Relaxed structures: Cd4ZnS4Se

In Cd4ZnS4Se, every Zn atom was replaced by Hg or Pb. Each began in the structure of Cd4ZnS4Se, and the atoms and the lattice relaxed within its symmetry.

Cd4ZnS4Se (R3m), relaxed in LDA (CP2K):
{"group": "R3m", "cell": {"a": 4.067, "c": 49.954}, "sites": [["Cd", "3a", 0, 0, 0.4002], ["Cd", "3a", 0, 0, 0.5983], ["Cd", "3a", 0, 0, 0.8012], ["Cd", "3a", 0, 0, 0.9993], ["S", "3a", 0, 0, 0.0494], ["S", "3a", 0, 0, 0.2476], ["S", "3a", 0, 0, 0.4503], ["S", "3a", 0, 0, 0.6485], ["Se", "3a", 0, 0, 0.8535], ["Zn", "3a", 0, 0, 0.2017]]}

Cd4HgS4Se (R3m), relaxed in r2SCAN (our DFT code):
{"group": "R3m", "cell": {"a": 4.198, "c": 51.468}, "sites": [["Cd", "3a", 0, 0, 0.2026], ["Cd", "3a", 0, 0, 0.3988], ["Cd", "3a", 0, 0, 0.6013], ["Cd", "3a", 0, 0, 0], ["Hg", "3a", 0, 0, 0.7973], ["S", "3a", 0, 0, 0.3492], ["S", "3a", 0, 0, 0.5518], ["S", "3a", 0, 0, 0.7477], ["S", "3a", 0, 0, 0.9505], ["Se", "3a", 0, 0, 0.151]]}

Cd4HgS4Se (R3m), relaxed in PBEsol (our DFT code):
{"group": "R3m", "cell": {"a": 4.161, "c": 51.01}, "sites": [["Cd", "3a", 0, 0, 0.2026], ["Cd", "3a", 0, 0, 0.3987], ["Cd", "3a", 0, 0, 0.6013], ["Cd", "3a", 0, 0, 0], ["Hg", "3a", 0, 0, 0.7973], ["S", "3a", 0, 0, 0.3491], ["S", "3a", 0, 0, 0.5518], ["S", "3a", 0, 0, 0.7477], ["S", "3a", 0, 0, 0.9505], ["Se", "3a", 0, 0, 0.151]]}

Cd4HgS4Se (R3m), relaxed in LDA (CP2K):
{"group": "R3m", "cell": {"a": 4.141, "c": 50.729}, "sites": [["Cd", "3a", 0, 0, 0.2024], ["Cd", "3a", 0, 0, 0.3989], ["Cd", "3a", 0, 0, 0.6012], ["Cd", "3a", 0, 0, 0], ["Hg", "3a", 0, 0, 0.7974], ["S", "3a", 0, 0, 0.3492], ["S", "3a", 0, 0, 0.5516], ["S", "3a", 0, 0, 0.748], ["S", "3a", 0, 0, 0.9504], ["Se", "3a", 0, 0, 0.1509]]}

Cd4PbS4Se (R3m), unstable to distortion according to a learned potential, relaxed in PBEsol (our DFT code):
{"group": "R3m", "cell": {"a": 4.156, "c": 53.95}, "sites": [["Cd", "3a", 0, 0, 0.002], ["Cd", "3a", 0, 0, 0.3971], ["Cd", "3a", 0, 0, 0.6072], ["Cd", "3a", 0, 0, 0.7919], ["Pb", "3a", 0, 0, 0.2032], ["S", "3a", 0, 0, 0.0494], ["S", "3a", 0, 0, 0.2588], ["S", "3a", 0, 0, 0.4445], ["S", "3a", 0, 0, 0.6545], ["Se", "3a", 0, 0, 0.8414]]}
